Relaxed structures: Hf2SSe2Te

In Hf2SSe2Te, every Hf atom was replaced by Ti, Ge, Mo or Pb. Each began in the structure of Hf2SSe2Te, and the atoms and the lattice relaxed within its symmetry.

Hf2SSe2Te (P3m1), relaxed in r2SCAN+rVV10 (our DFT code):
{"group": "P3m1", "cell": {"a": 3.772, "c": 12.707}, "sites": [["Hf", "1b", "1/3", "2/3", 0.6177], ["Hf", "1c", "2/3", "1/3", 0.1479], ["S", "1b", "1/3", "2/3", 0.2498], ["Se", "1a", 0, 0, 0.4956], ["Se", "1c", "2/3", "1/3", 0.7398], ["Te", "1a", 0, 0, 0.9993]]}

Hf2SSe2Te (P3m1), relaxed in SCAN+rVV10 (VASP):
{"group": "P3m1", "cell": {"a": 3.751, "c": 12.714}, "sites": [["Hf", "1b", "1/3", "2/3", 0.6169], ["Hf", "1c", "2/3", "1/3", 0.1492], ["S", "1b", "1/3", "2/3", 0.25], ["Se", "1a", 0, 0, 0.4951], ["Se", "1c", "2/3", "1/3", 0.7385], ["Te", "1a", 0, 0, 0.0003]]}

Hf2SSe2Te (P3m1), relaxed in LDA (SIESTA):
{"group": "P3m1", "cell": {"a": 3.674, "c": 12.191}, "sites": [["Hf", "1b", "1/3", "2/3", 0.6181], ["Hf", "1c", "2/3", "1/3", 0.1488], ["S", "1b", "1/3", "2/3", 0.2554], ["Se", "1a", 0, 0, 0.4895], ["Se", "1c", "2/3", "1/3", 0.7467], ["Te", "1a", 0, 0, 0.9915]]}

Ti2SSe2Te (P3m1), relaxed in r2SCAN+rVV10 (our DFT code):
{"group": "P3m1", "cell": {"a": 3.563, "c": 12.549}, "sites": [["S", "1b", "1/3", "2/3", 0.2484], ["Se", "1a", 0, 0, 0.4956], ["Se", "1c", "2/3", "1/3", 0.7373], ["Te", "1a", 0, 0, 0.001], ["Ti", "1b", "1/3", "2/3", 0.6166], ["Ti", "1c", "2/3", "1/3", 0.1512]]}

Ti2SSe2Te (P3m1), relaxed in rVV10 (our DFT code):
{"group": "P3m1", "cell": {"a": 3.6, "c": 12.55}, "sites": [["S", "1b", "1/3", "2/3", 0.2499], ["Se", "1a", 0, 0, 0.4931], ["Se", "1c", "2/3", "1/3", 0.7392], ["Te", "1a", 0, 0, 0.999], ["Ti", "1b", "1/3", "2/3", 0.6164], ["Ti", "1c", "2/3", "1/3", 0.1524]]}

Ti2SSe2Te (P3m1), relaxed in SCAN+rVV10 (VASP):
{"group": "P3m1", "cell": {"a": 3.559, "c": 12.59}, "sites": [["S", "1b", "1/3", "2/3", 0.2498], ["Se", "1a", 0, 0, 0.4942], ["Se", "1c", "2/3", "1/3", 0.7353], ["Te", "1a", 0, 0, 0.0028], ["Ti", "1b", "1/3", "2/3", 0.6149], ["Ti", "1c", "2/3", "1/3", 0.153]]}

Ge2SSe2Te (P3m1), relaxed in r2SCAN+rVV10 (our DFT code):
{"group": "P3m1", "cell": {"a": 3.59, "c": 12.572}, "sites": [["Ge", "1b", "1/3", "2/3", 0.6178], ["Ge", "1c", "2/3", "1/3", 0.1479], ["S", "1b", "1/3", "2/3", 0.2519], ["Se", "1a", 0, 0, 0.4997], ["Se", "1c", "2/3", "1/3", 0.7371], ["Te", "1a", 0, 0, 0.9958]]}

Ge2SSe2Te (P3m1), relaxed in rVV10 (our DFT code):
{"group": "P3m1", "cell": {"a": 3.623, "c": 12.964}, "sites": [["Ge", "1b", "1/3", "2/3", 0.6146], ["Ge", "1c", "2/3", "1/3", 0.1642], ["S", "1b", "1/3", "2/3", 0.2664], ["Se", "1a", 0, 0, 0.4951], ["Se", "1c", "2/3", "1/3", 0.7355], ["Te", "1a", 0, 0, 0.9742]]}

Ge2SSe2Te (P3m1), relaxed in SCAN+rVV10 (VASP):
{"group": "P3m1", "cell": {"a": 3.577, "c": 12.663}, "sites": [["Ge", "1b", "1/3", "2/3", 0.6185], ["Ge", "1c", "2/3", "1/3", 0.1478], ["S", "1b", "1/3", "2/3", 0.2517], ["Se", "1a", 0, 0, 0.5006], ["Se", "1c", "2/3", "1/3", 0.7379], ["Te", "1a", 0, 0, 0.9935]]}

Mo2SSe2Te (P3m1), unstable to distortion according to a learned potential, relaxed in r2SCAN+rVV10 (our DFT code):
{"group": "P3m1", "cell": {"a": 3.312, "c": 13.137}, "sites": [["Mo", "1b", "1/3", "2/3", 0.6147], ["Mo", "1c", "2/3", "1/3", 0.1491], ["S", "1b", "1/3", "2/3", 0.2597], ["Se", "1a", 0, 0, 0.4868], ["Se", "1c", "2/3", "1/3", 0.7426], ["Te", "1a", 0, 0, 0.9971]]}

Mo2SSe2Te (P3m1), unstable to distortion according to a learned potential, relaxed in rVV10 (our DFT code):
{"group": "P3m1", "cell": {"a": 3.361, "c": 13.197}, "sites": [["Mo", "1b", "1/3", "2/3", 0.6144], ["Mo", "1c", "2/3", "1/3", 0.1499], ["S", "1b", "1/3", "2/3", 0.2614], ["Se", "1a", 0, 0, 0.4845], ["Se", "1c", "2/3", "1/3", 0.7443], ["Te", "1a", 0, 0, 0.9955]]}

Mo2SSe2Te (P3m1), unstable to distortion according to a learned potential, relaxed in SCAN+rVV10 (VASP):
{"group": "P3m1", "cell": {"a": 3.285, "c": 13.259}, "sites": [["Mo", "1b", "1/3", "2/3", 0.615], ["Mo", "1c", "2/3", "1/3", 0.1484], ["S", "1b", "1/3", "2/3", 0.2591], ["Se", "1a", 0, 0, 0.4873], ["Se", "1c", "2/3", "1/3", 0.7426], ["Te", "1a", 0, 0, 0.9977]]}

Pb2SSe2Te (P3m1), unstable to distortion according to a learned potential, relaxed in rVV10 (our DFT code):
{"group": "P3m1", "cell": {"a": 4.468, "c": 11.271}, "sites": [["Pb", "1b", "1/3", "2/3", 0.6069], ["Pb", "1c", "2/3", "1/3", 0.1627], ["S", "1b", "1/3", "2/3", 0.2648], ["Se", "1a", 0, 0, 0.489], ["Se", "1c", "2/3", "1/3", 0.8209], ["Te", "1a", 0, 0, 0.9058]]}

Pb2SSe2Te (P3m1), unstable to distortion according to a learned potential, relaxed in SCAN+rVV10 (VASP):
{"group": "P3m1", "cell": {"a": 4.366, "c": 11.315}, "sites": [["Pb", "1b", "1/3", "2/3", 0.6093], ["Pb", "1c", "2/3", "1/3", 0.1616], ["S", "1b", "1/3", "2/3", 0.2643], ["Se", "1a", 0, 0, 0.4926], ["Se", "1c", "2/3", "1/3", 0.8209], ["Te", "1a", 0, 0, 0.9013]]}

Pb2SSe2Te (P3m1), unstable to distortion according to a learned potential, relaxed in LDA (SIESTA) (doubtful: this method may have relaxed the cell to another structure than the given one):
{"group": "P3m1", "cell": {"a": 4.046, "c": 11.134}, "sites": [["Pb", "1b", "1/3", "2/3", 0.6144], ["Pb", "1c", "2/3", "1/3", 0.153], ["S", "1b", "1/3", "2/3", 0.2852], ["Se", "1a", 0, 0, 0.4642], ["Se", "1c", "2/3", "1/3", 0.7773], ["Te", "1a", 0, 0, 0.9559]]}

Mo2SSe2Te (P3m1), held on the lattice of Hf2SSe2Te, spin-polarized, relaxed in r2SCAN+rVV10 (our DFT code):
{"group": "P3m1", "cell": {"a": 3.772, "c": 12.707}, "sites": [["Mo", "1b", "1/3", "2/3", 0.6167], ["Mo", "1c", "2/3", "1/3", 0.1537], ["S", "1b", "1/3", "2/3", 0.2385], ["Se", "1a", 0, 0, 0.5028], ["Se", "1c", "2/3", "1/3", 0.7297], ["Te", "1a", 0, 0, 0.0085]]}

Mo2SSe2Te (P3m1), held on the lattice of Hf2SSe2Te, spin-polarized, relaxed in rVV10 (our DFT code):
{"group": "P3m1", "cell": {"a": 3.812, "c": 12.684}, "sites": [["Mo", "1b", "1/3", "2/3", 0.617], ["Mo", "1c", "2/3", "1/3", 0.1546], ["S", "1b", "1/3", "2/3", 0.2393], ["Se", "1a", 0, 0, 0.5007], ["Se", "1c", "2/3", "1/3", 0.7327], ["Te", "1a", 0, 0, 0.0057]]}

Mo2SSe2Te (P3m1), held on the lattice of Hf2SSe2Te, spin-polarized, relaxed in SCAN+rVV10 (VASP):
{"group": "P3m1", "cell": {"a": 3.751, "c": 12.712}, "sites": [["Mo", "1b", "1/3", "2/3", 0.6087], ["Mo", "1c", "2/3", "1/3", 0.1613], ["S", "1b", "1/3", "2/3", 0.2464], ["Se", "1a", 0, 0, 0.4951], ["Se", "1c", "2/3", "1/3", 0.7226], ["Te", "1a", 0, 0, 0.0159]]}
